Relaxed structures: LaLuO3

A uniaxial stress strained LaLuO3 along [010]. Positive strain is tensile. Indices refer to the conventional cell of the ordered crystal (C2/m). The atoms and the rest of the lattice relaxed, so that the only stress is the imposed one.

LaLuO3 (C2/m), -1.5% uniaxial strain along [010], relaxed in PBE (VASP):
{"group": "C2/m", "cell": {"a": 13.555, "b": 3.783, "c": 6.494, "beta": 117.42}, "sites": [["La", "4i", 0.1164, 0.5, 0.2939], ["Lu", "4i", 0.1365, 0, 0.8066], ["O", "2a", 0, 0, 0], ["O", "2d", 0, 0.5, 0.5], ["O", "4i", 0.1763, 0.5, 0.9883], ["O", "4i", 0.1806, 0, 0.5358]]}

LaLuO3 (C2/m), -0.75% uniaxial strain along [010], relaxed in PBE (VASP):
{"group": "C2/m", "cell": {"a": 13.494, "b": 3.812, "c": 6.465, "beta": 117.03}, "sites": [["La", "4i", 0.1164, 0.5, 0.2956], ["Lu", "4i", 0.1367, 0, 0.8091], ["O", "2a", 0, 0, 0], ["O", "2d", 0, 0.5, 0.5], ["O", "4i", 0.1765, 0.5, 0.9875], ["O", "4i", 0.1803, 0, 0.5354]]}

LaLuO3 (C2/m), +0.75% uniaxial strain along [010], relaxed in PBE (VASP):
{"group": "C2/m", "cell": {"a": 13.38, "b": 3.869, "c": 6.412, "beta": 116.28}, "sites": [["La", "4i", 0.1166, 0.5, 0.299], ["Lu", "4i", 0.1371, 0, 0.8141], ["O", "2a", 0, 0, 0], ["O", "2d", 0, 0.5, 0.5], ["O", "4i", 0.1767, 0.5, 0.9856], ["O", "4i", 0.1796, 0, 0.5347]]}

LaLuO3 (C2/m), +1.5% uniaxial strain along [010], relaxed in PBE (VASP):
{"group": "C2/m", "cell": {"a": 13.329, "b": 3.898, "c": 6.387, "beta": 115.94}, "sites": [["La", "4i", 0.1168, 0.5, 0.3005], ["Lu", "4i", 0.1373, 0, 0.8164], ["O", "2a", 0, 0, 0], ["O", "2d", 0, 0.5, 0.5], ["O", "4i", 0.1768, 0.5, 0.9845], ["O", "4i", 0.1793, 0, 0.5343]]}

LaLuO3 (C2/m), +1.5% uniaxial strain along [010], other dimensions held, relaxed in PBE (VASP):
{"group": "C2/m", "cell": {"a": 13.436, "b": 3.898, "c": 6.438, "beta": 116.65}, "sites": [["La", "4i", 0.1164, 0.5, 0.2995], ["Lu", "4i", 0.138, 0, 0.8145], ["O", "2a", 0, 0, 0], ["O", "2d", 0, 0.5, 0.5], ["O", "4i", 0.1767, 0.5, 0.9852], ["O", "4i", 0.1795, 0, 0.5345]]}
